Computed properties of Sc3Mn2IrSn3 (Amm2)

This crystal was modelled from Sc3Mn2IrGe3 (Amm2) by replacing Ge by Sn.

The geometry is from r2SCAN (VASP, 500 eV cutoff) under symmetry constraints. Values from PBEsol (GPAW) and the machine-learned potential PET-OMat-S follow a separate relaxation.

Computing times, on virtual CPUs of a shared Intel Xeon server
Method | k-points | One run
r2SCAN (VASP) | 9×6×6 | not given
PBEsol (GPAW) | 9×6×6 | 5.3 min on 8 CPUs
PET-OMat-S | n/a | under 1 s on 1 CPU
PBEsol+DMFT (w2dynamics) | 8×6×6 | not given
One run is the wall time to compute the 9-atom cell from scratch, at fixed geometry with those k-points, plus any analysis of its bands, orbitals and charges, which differs between methods. DMFT's k-points and times are for primitive cells, which can have fewer atoms, and one run covers its bands and all the iterations of its loop.

r2SCAN tends to overstate a metal's moments. The formation energy's elemental references include antiferromagnetic fcc Mn. The density of states is a broadened average over interpolated bands, and can be 20% or more from the value at the Fermi level itself. The spins were started parallel, and another order may lie lower.

data_Sc3Mn2IrSn3
_symmetry_space_group_name_H-M 'Amm2'
_symmetry_Int_Tables_number 38
_cell_length_a 4.339
_cell_length_b 12.436
_cell_length_c 6.74
_cell_angle_alpha 90
_cell_angle_beta 90
_cell_angle_gamma 90
loop_
_atom_site_label
_atom_site_fract_x
_atom_site_fract_y
_atom_site_fract_z
Sc1 0 0 0.9545
Sc2 0 0.2871 0.1421
Mn1 0.5 0.1206 0.3292
Sn1 0 0 0.4219
Sn2 0.5 0.3355 0.4326
Ir1 0.5 0 0.6669

Formation energy (eV/atom): r2SCAN gives −0.605, PBEsol gives −0.468, PET-OMat-S gives −0.457
Spin moment per atom (μB): r2SCAN gives 0.84, PBEsol gives 0.68
Volume per atom (Å³): r2SCAN gives 20.20, PBEsol gives 18.92, PET-OMat-S gives 19.97
Bulk modulus (GPa): PET-OMat-S gives 82
Density of states within 0.4 eV of E_F (states/eV per atom): r2SCAN gives 0.50, PBEsol gives 0.71

It has no band gap in r2SCAN, and the states at the Fermi level are mainly Sc d and Mn d. Dynamical mean-field theory (PBEsol+DMFT in w2dynamics; U = 6 eV and J = 0.76 eV on Mn d) describes the paramagnet at 600 K. Such results depend on U and J. The paramagnet is a bad metal, in which d electrons of Mn scatter too strongly to form quasiparticles, so it has no mass enhancement. It has unscreened d moments of up to 3.5 μB.

At 0 K, PET-OMat-S finds it unstable, with imaginary vibration in a supercell of 72 atoms (down to 26i cm⁻¹).